Relaxed structures from a DFT study of interstitial Na in SnO2 (P42/mnm)

They can include metastable forms and reference structures, such as a clean host or a free molecule. Learned potentials proposed many of the starting structures, and made any amorphous part.

A periodic cell (NaO48Sn24, charge +1), relaxed in r2SCAN:
73
Lattice="9.5187 0 0 0 9.5187 0 0 0 9.6027" pbc="T T T"
Na 2.393 0.001 0.02
Sn 9.301 0.08 0
O 1.254 1.678 0.002
O 3.332 3.303 -0.001
O 8.104 3.284 -0.001
Sn 0.02 4.741 -0.001
Sn 4.766 4.783 -0.001
O 6.202 6.24 0
O 3.534 7.845 0.001
O 3.804 0.859 1.505
O 0.979 8.663 1.508
Sn 7.147 2.427 1.621
Sn 2.393 2.455 1.613
O 0.971 3.913 1.629
O 5.707 3.86 1.588
O 3.815 5.61 1.629
O 8.597 5.663 1.589
Sn 2.393 7.069 1.613
Sn 7.158 7.097 1.621
O 8.541 0.919 1.662
O 5.765 8.609 1.662
Sn 4.74 0.022 3.195
O 1.468 1.471 3.177
O 6.174 1.497 3.193
O 3.356 3.266 3.217
O 8.083 3.302 3.216
Sn 4.791 4.746 3.216
Sn 9.513 4.779 3.216
O 6.22 6.223 3.216
O 1.43 6.258 3.217
O 8.13 8.027 3.193
O 3.318 8.053 3.176
Sn 0.045 9.503 3.195
O 3.798 0.897 4.801
O 8.61 0.895 4.801
Sn 2.372 2.377 4.801
Sn 7.153 2.352 4.801
O 5.72 3.836 4.801
O 0.948 3.857 4.801
O 3.836 5.668 4.801
O 8.584 5.688 4.801
Sn 2.414 7.148 4.801
Sn 7.151 7.174 4.801
O 0.987 8.627 4.801
O 5.694 8.63 4.801
Sn 4.74 0.022 6.407
O 1.466 1.472 6.424
O 6.173 1.497 6.41
O 3.355 3.265 6.387
O 8.085 3.301 6.386
Sn 4.789 4.745 6.386
Sn 9.515 4.779 6.386
O 6.22 6.223 6.385
O 1.429 6.261 6.388
O 8.132 8.027 6.41
O 3.319 8.053 6.424
Sn 0.046 9.502 6.407
O 8.541 0.918 7.94
O 5.765 8.607 7.939
Sn 2.392 2.449 7.99
Sn 7.147 2.428 7.981
O 0.971 3.91 7.973
O 5.707 3.861 8.013
O 3.816 5.615 7.973
O 8.596 5.662 8.013
Sn 2.395 7.076 7.991
Sn 7.158 7.096 7.981
O 3.802 0.855 8.097
O 0.985 8.67 8.098
O 6.305 1.456 9.602
O 1.452 6.224 9.601
O 8.005 8.064 9.602
Sn 5.002 9.444 9.601

A periodic cell (NaO96Sn48, charge +1), relaxed in r2SCAN:
145
Lattice="-9.5187 -9.5187 0 9.5187 -9.5187 0 0 -9.5187 9.6027" pbc="T T T"
O 1.238 -17.365 0
O -1.439 -15.752 0
Sn -4.767 -14.267 0
Sn 0.008 -14.285 0
O -3.321 -12.8 0
O 1.449 -12.819 0
O -5.997 -11.188 0
O -1.469 -10.962 0
O 3.306 -10.979 0
O 8.019 -10.987 0
Sn -4.54 -9.584 0
Na -7.14 -9.518 0.011
Sn 0.003 -9.513 0
Sn 4.757 -9.522 0
Sn 9.298 -9.449 -0.001
O 1.454 -8.055 0
O 6.23 -8.072 0
O -3.26 -8.047 0
O -6.208 -6.216 0
O -1.451 -6.204 0
O 3.31 -6.215 0
Sn -4.753 -4.755 0
Sn -0.006 -4.76 0
O -3.308 -3.311 0
O 1.449 -3.299 0
O -8.552 -10.382 1.515
O -5.727 -8.653 1.515
Sn -2.407 -16.631 1.609
Sn 2.37 -16.587 1.615
O -3.831 -15.185 1.596
O 0.943 -15.143 1.625
O -5.703 -13.41 1.625
O -0.928 -13.367 1.596
O 3.83 -13.363 1.602
Sn -7.13 -11.966 1.616
Sn -2.353 -11.921 1.609
Sn 2.376 -11.9 1.599
Sn 7.119 -11.912 1.611
O 0.923 -10.442 1.6
O 5.684 -10.443 1.604
O -0.924 -8.591 1.605
O 3.837 -8.592 1.6
Sn -2.359 -7.122 1.611
Sn 2.384 -7.134 1.6
O -3.832 -5.686 1.599
O 0.93 -5.671 1.602
O -0.927 -3.83 1.599
O -0.989 -18.119 1.652
O -3.77 -10.433 1.652
O -1.436 -20.5 3.188
Sn 0.022 -19.051 3.195
O -3.327 -17.566 3.206
O 1.459 -17.576 3.181
O -6.208 -15.743 3.209
O -1.459 -15.727 3.205
O 3.324 -15.744 3.208
Sn -4.749 -14.292 3.216
Sn -0.01 -14.261 3.216
Sn 4.766 -14.277 3.201
O -8.082 -12.809 3.209
O -3.3 -12.825 3.204
O 1.449 -12.81 3.209
O 6.21 -12.819 3.211
O -6.218 -10.977 3.181
O -1.433 -10.987 3.206
O 3.308 -10.974 3.198
Sn -4.782 -9.502 3.195
Sn 0.004 -9.518 3.202
Sn 4.755 -9.517 3.202
O -3.323 -8.053 3.188
O 1.452 -8.06 3.198
O -1.45 -6.216 3.211
Sn -0.006 -4.758 3.202
Sn -2.38 -21.401 4.801
O -3.84 -19.951 4.81
O 0.944 -19.952 4.793
O -0.919 -18.12 4.793
O 3.816 -18.119 4.793
Sn -2.378 -16.671 4.802
Sn 2.369 -16.658 4.806
O -8.593 -15.198 4.8
O -3.827 -15.207 4.811
O 0.925 -15.197 4.803
O 5.692 -15.207 4.793
O -5.684 -13.356 4.803
O 3.835 -13.355 4.8
O -0.932 -13.346 4.811
O 8.586 -13.346 4.793
Sn -7.128 -11.895 4.806
Sn -2.381 -11.882 4.802
Sn 2.39 -11.895 4.797
O -3.84 -10.432 4.793
O 0.944 -10.434 4.81
O -0.919 -8.602 4.81
O 3.816 -8.601 4.81
Sn -2.379 -7.152 4.801
Sn 2.37 -7.139 4.797
Sn -0.01 -23.78 6.387
O 1.449 -22.328 6.394
O -1.432 -20.506 6.397
O 3.308 -20.493 6.405
Sn -4.782 -19.021 6.407
Sn 0.004 -19.037 6.401
Sn 4.755 -19.035 6.401
O -3.323 -17.571 6.416
O 1.452 -17.579 6.405
O 6.192 -17.566 6.397
O -6.195 -15.746 6.396
O -1.449 -15.734 6.392
O 3.31 -15.743 6.394
O 8.06 -15.727 6.398
Sn -4.753 -14.277 6.402
Sn -0.006 -14.276 6.402
Sn 4.769 -14.291 6.387
O -3.309 -12.819 6.392
O 1.436 -12.807 6.395
O 6.218 -12.825 6.399
O -1.436 -10.981 6.416
O 3.301 -10.977 6.421
Sn 0.022 -9.532 6.407
O 1.458 -8.057 6.421
O 0.943 -24.663 7.979
O -0.928 -22.886 8.007
O 3.83 -22.881 8.001
Sn -2.353 -21.44 7.994
Sn 2.376 -21.419 8.004
O -3.769 -19.952 7.951
O 0.923 -19.961 8.003
O 5.684 -19.962 7.998
O -0.924 -18.109 7.999
O 3.837 -18.11 8.003
O 8.529 -18.119 7.951
Sn 2.384 -16.653 8.004
Sn -7.15 -16.591 7.988
Sn -2.358 -16.64 7.992
Sn 7.112 -16.631 7.994
O -3.832 -15.204 8.004
O 0.93 -15.19 8.001
O 5.687 -15.185 8.007
O 3.816 -13.409 7.978
O -0.927 -13.349 8.004
Sn 2.39 -11.963 7.988
Sn -2.401 -11.913 7.992
O -5.728 -18.173 8.089
O 0.968 -10.379 8.088

A periodic cell (NaO48Sn24, charge +1), relaxed in r2SCAN:
73
Lattice="9.5187 0 0 0 9.5187 0 0 0 9.6027" pbc="T T T"
Sn 9.498 0.016 0.028
O 6.241 1.457 0.007
O 8.087 3.301 0.019
Sn 0.023 4.75 0.002
Sn 4.775 4.78 0.004
O 6.232 6.228 0.018
O 8.078 8.071 0.007
Sn 4.819 9.515 0.027
O 1.457 1.443 0.054
O 3.345 8.087 0.056
O 3.868 0.949 1.599
O 8.599 0.937 1.617
Sn 2.425 2.407 1.602
Sn 7.147 2.4 1.611
O 5.68 3.844 1.607
O 0.973 3.855 1.597
O 3.826 5.676 1.599
O 8.639 5.687 1.606
Sn 2.375 7.124 1.602
Sn 7.171 7.129 1.611
O 0.933 8.582 1.598
O 5.719 8.592 1.616
Sn 0.032 0.018 3.195
O 1.468 1.494 3.202
O 6.226 1.451 3.192
O 3.317 3.329 3.213
O 8.114 3.288 3.212
Sn 0.045 4.739 3.207
Sn 4.755 4.79 3.208
O 1.483 6.202 3.213
O 6.204 6.243 3.212
O 3.332 8.037 3.203
O 8.093 8.079 3.192
Sn 4.77 9.511 3.195
O 5.738 3.829 4.748
O 8.578 5.699 4.748
O 3.853 0.915 4.787
O 8.608 0.917 4.804
Sn 7.151 2.34 4.782
Sn 2.415 2.38 4.804
Sn 2.384 7.151 4.804
Sn 7.168 7.189 4.783
O 0.947 8.617 4.787
O 5.711 8.612 4.805
O 0.984 3.903 4.89
O 3.814 5.626 4.894
Sn 4.793 0.019 6.394
O 1.471 1.433 6.375
O 6.225 1.468 6.414
O 3.468 3.151 6.433
O 7.996 3.323 6.385
Sn 4.97 4.716 6.388
Sn 9.353 4.814 6.388
O 6.322 6.207 6.385
O 1.329 6.379 6.434
O 3.325 8.099 6.376
O 8.095 8.063 6.413
Sn 0.008 9.51 6.394
Na 2.403 4.767 7.096
O 3.831 0.836 8.029
O 8.618 0.934 7.998
Sn 2.362 2.219 8.024
Sn 7.174 2.367 8.022
O 0.832 3.742 7.966
O 5.746 3.843 8.043
O 8.569 5.685 8.042
O 3.969 5.789 7.967
Sn 7.145 7.164 8.02
Sn 2.438 7.315 8.027
O 5.7 8.595 7.998
O 0.967 8.694 8.03
O 3.279 3.335 9.531
O 1.522 6.194 9.532

A periodic cell (NaO48Sn24, charge +1), relaxed in HSE06:
73
Lattice="9.5187 0 0 0 9.5187 0 0 0 9.6027" pbc="T T T"
Na 2.393 0.003 0.016
O 6.299 1.458 -0.001
O 1.264 1.679 0
O 3.328 3.3 -0.001
O 8.099 3.286 0
Sn 0.016 4.747 -0.001
Sn 4.769 4.777 -0.001
O 1.458 6.226 -0.001
O 6.205 6.239 0
O 3.522 7.845 0
O 8.008 8.065 -0.001
Sn 4.988 9.452 -0.001
O 3.812 0.865 1.518
O 0.973 8.659 1.519
Sn 7.147 2.423 1.621
Sn 2.387 2.456 1.613
O 0.963 3.913 1.627
O 5.707 3.86 1.591
O 3.822 5.611 1.627
O 8.597 5.665 1.592
Sn 2.398 7.068 1.614
Sn 7.158 7.101 1.621
O 8.546 0.915 1.652
O 5.76 8.61 1.652
Sn 4.747 0.017 3.197
O 1.467 1.474 3.179
O 6.18 1.494 3.195
O 3.349 3.269 3.214
O 8.082 3.3 3.214
Sn 4.789 4.746 3.216
Sn 9.515 4.778 3.216
O 6.222 6.225 3.213
O 1.437 6.255 3.215
O 3.319 8.05 3.179
O 8.124 8.029 3.195
Sn 0.04 9.507 3.198
O 3.805 0.896 4.801
O 8.608 0.897 4.801
Sn 2.375 2.377 4.801
Sn 7.152 2.355 4.801
O 5.715 3.84 4.802
O 0.947 3.856 4.801
O 3.839 5.668 4.801
O 8.589 5.684 4.801
Sn 2.411 7.147 4.801
Sn 7.153 7.169 4.801
O 0.981 8.628 4.801
O 5.697 8.626 4.801
Sn 4.747 0.018 6.404
O 1.466 1.474 6.422
O 6.18 1.495 6.408
O 3.349 3.268 6.389
O 8.082 3.299 6.388
Sn 4.788 4.746 6.387
Sn 9.517 4.778 6.387
O 6.222 6.225 6.388
O 1.437 6.256 6.389
O 8.125 8.029 6.409
O 3.32 8.05 6.422
Sn 0.04 9.507 6.405
O 8.546 0.915 7.949
O 5.759 8.61 7.95
Sn 7.148 2.424 7.981
Sn 2.386 2.451 7.99
O 0.963 3.911 7.976
O 5.708 3.86 8.011
O 3.824 5.614 7.976
O 8.596 5.664 8.01
Sn 2.399 7.073 7.989
Sn 7.157 7.1 7.982
O 3.809 0.862 8.085
O 0.978 8.663 8.085
Sn 9.316 0.073 9.601

A periodic cell (NaO48Sn24, net moment 1 μB), relaxed in HSE06:
73
Lattice="9.5187 0 0 0 9.5187 0 0 0 9.6027" pbc="T T T"
Na 2.393 0.003 0.011
Sn 9.313 0.076 0
O 6.296 1.461 -0.001
O 1.26 1.678 0
O 3.33 3.303 0
O 8.101 3.287 0
Sn 0.018 4.745 -0.001
Sn 4.768 4.779 -0.001
O 1.455 6.222 -0.001
O 6.203 6.238 0
O 3.525 7.846 0
O 8.01 8.063 -0.001
O 3.809 0.866 1.519
O 0.976 8.658 1.516
Sn 7.146 2.424 1.621
Sn 2.389 2.454 1.613
O 0.966 3.912 1.627
O 5.71 3.861 1.59
O 3.82 5.612 1.629
O 8.594 5.663 1.593
Sn 2.397 7.07 1.614
Sn 7.158 7.101 1.621
O 8.54 0.915 1.657
O 5.765 8.609 1.655
Sn 4.745 0.019 3.197
O 1.464 1.475 3.18
O 6.177 1.497 3.195
O 3.352 3.271 3.215
O 8.084 3.301 3.214
Sn 4.789 4.746 3.216
Sn 9.515 4.778 3.217
O 6.22 6.224 3.214
O 1.434 6.253 3.216
O 3.322 8.049 3.18
O 8.128 8.027 3.195
Sn 0.041 9.506 3.197
O 3.802 0.897 4.802
O 8.604 0.896 4.803
Sn 2.374 2.377 4.801
Sn 7.153 2.355 4.801
O 5.719 3.84 4.801
O 0.949 3.856 4.8
O 3.837 5.668 4.803
O 8.585 5.684 4.803
Sn 2.412 7.147 4.801
Sn 7.152 7.17 4.801
O 0.984 8.627 4.8
O 5.701 8.628 4.8
Sn 4.745 0.019 6.405
O 1.463 1.475 6.421
O 6.176 1.497 6.408
O 3.352 3.27 6.388
O 8.085 3.301 6.388
Sn 4.788 4.746 6.387
Sn 9.516 4.778 6.386
O 6.22 6.224 6.388
O 1.434 6.255 6.388
O 3.323 8.049 6.421
O 8.129 8.027 6.408
Sn 0.041 9.505 6.405
O 8.54 0.916 7.947
O 5.765 8.609 7.945
Sn 7.147 2.424 7.981
Sn 2.388 2.451 7.99
O 0.965 3.91 7.973
O 5.711 3.861 8.01
O 3.82 5.614 7.975
O 8.593 5.663 8.012
Sn 2.398 7.073 7.989
Sn 7.158 7.1 7.981
O 3.807 0.863 8.087
O 0.979 8.661 8.084
Sn 4.992 9.448 9.602

A periodic cell (NaO48Sn24, charge +1), relaxed in DD-RSH-CAM:
73
Lattice="9.5187 0 0 0 9.5187 0 0 0 9.6027" pbc="T T T"
Na 2.393 0.003 0.012
Sn 9.317 0.058 0
O 6.296 1.466 -0.001
O 1.287 1.661 0
O 3.321 3.305 0
O 8.088 3.293 0
Sn 0.005 4.755 0
Sn 4.78 4.769 0
O 1.465 6.218 0
O 6.216 6.232 0
O 3.499 7.863 0
O 8.008 8.059 -0.001
O 3.819 0.867 1.521
O 0.968 8.658 1.521
O 8.554 0.917 1.644
Sn 7.149 2.421 1.619
Sn 2.383 2.458 1.612
O 0.949 3.905 1.622
O 5.704 3.854 1.598
O 3.837 5.618 1.621
O 8.6 5.67 1.597
Sn 2.403 7.066 1.611
Sn 7.156 7.104 1.62
O 5.75 8.608 1.644
Sn 4.75 0.013 3.197
O 1.469 1.478 3.181
O 6.193 1.487 3.195
O 3.335 3.28 3.211
O 8.076 3.299 3.213
Sn 4.788 4.75 3.215
Sn 9.516 4.774 3.215
O 1.451 6.244 3.211
O 6.228 6.225 3.213
O 3.317 8.046 3.18
O 8.111 8.038 3.195
Sn 0.036 9.511 3.196
O 3.819 0.901 4.801
O 8.613 0.902 4.801
Sn 2.379 2.376 4.801
Sn 7.151 2.359 4.801
O 5.707 3.84 4.801
O 0.941 3.853 4.801
O 3.845 5.671 4.801
O 8.598 5.685 4.801
Sn 2.407 7.148 4.801
Sn 7.154 7.165 4.801
O 0.968 8.624 4.801
O 5.692 8.622 4.801
Sn 4.749 0.013 6.406
O 1.468 1.478 6.421
O 6.192 1.487 6.407
O 3.335 3.28 6.392
O 8.077 3.299 6.389
Sn 4.787 4.75 6.387
Sn 9.517 4.774 6.388
O 1.452 6.245 6.393
O 6.228 6.225 6.389
O 3.317 8.046 6.421
O 8.112 8.037 6.407
Sn 0.036 9.511 6.405
O 8.555 0.916 7.958
Sn 7.148 2.421 7.983
Sn 2.382 2.455 7.991
O 0.948 3.905 7.981
O 5.704 3.855 8.005
O 3.838 5.62 7.981
O 8.601 5.669 8.005
Sn 2.404 7.07 7.992
Sn 7.156 7.103 7.983
O 5.75 8.607 7.958
O 3.817 0.865 8.082
O 0.969 8.659 8.083
Sn 4.987 9.466 9.602

A periodic cell (NaO48Sn24, net moment 1 μB), relaxed in DD-RSH-CAM:
73
Lattice="9.5187 0 0 0 9.5187 0 0 0 9.6027" pbc="T T T"
Na 2.393 0.003 0.011
Sn 9.32 0.07 0
O 6.296 1.459 -0.001
O 1.277 1.67 0
O 3.325 3.303 0
O 8.097 3.287 0
Sn 0.015 4.749 -0.001
Sn 4.771 4.775 -0.001
O 1.461 6.222 -0.001
O 6.207 6.238 0
O 3.509 7.855 0
O 8.009 8.064 -0.001
O 3.808 0.864 1.522
O 0.977 8.66 1.52
O 8.546 0.914 1.65
Sn 7.146 2.42 1.62
Sn 2.385 2.458 1.615
O 0.958 3.912 1.625
O 5.709 3.86 1.592
O 3.828 5.613 1.627
O 8.595 5.664 1.595
Sn 2.401 7.066 1.615
Sn 7.158 7.104 1.62
O 5.758 8.61 1.647
Sn 4.748 0.014 3.197
O 1.467 1.478 3.183
O 6.182 1.495 3.196
O 3.346 3.274 3.214
O 8.08 3.3 3.212
Sn 4.789 4.747 3.216
Sn 9.516 4.777 3.216
O 6.225 6.225 3.212
O 1.44 6.25 3.214
O 3.319 8.046 3.183
O 8.123 8.029 3.196
Sn 0.038 9.51 3.198
O 3.809 0.897 4.802
O 8.605 0.899 4.803
Sn 2.378 2.378 4.801
Sn 7.151 2.359 4.801
O 5.713 3.843 4.801
O 0.945 3.856 4.8
O 3.842 5.668 4.803
O 8.591 5.681 4.803
Sn 2.408 7.146 4.801
Sn 7.154 7.165 4.801
O 0.977 8.627 4.8
O 5.7 8.626 4.8
Sn 4.748 0.014 6.404
O 1.466 1.478 6.419
O 6.182 1.495 6.407
O 3.346 3.273 6.39
O 8.08 3.3 6.39
Sn 4.788 4.747 6.388
Sn 9.517 4.777 6.387
O 6.224 6.225 6.39
O 1.44 6.252 6.389
O 3.32 8.046 6.419
O 8.123 8.029 6.407
Sn 0.038 9.51 6.405
O 8.546 0.915 7.954
Sn 7.147 2.421 7.982
Sn 2.384 2.455 7.988
O 0.957 3.91 7.976
O 5.71 3.86 8.008
O 3.828 5.614 7.978
O 8.595 5.664 8.01
Sn 2.402 7.069 7.987
Sn 7.158 7.103 7.982
O 5.758 8.61 7.952
O 3.807 0.862 8.084
O 0.98 8.662 8.081
Sn 4.985 9.454 9.602
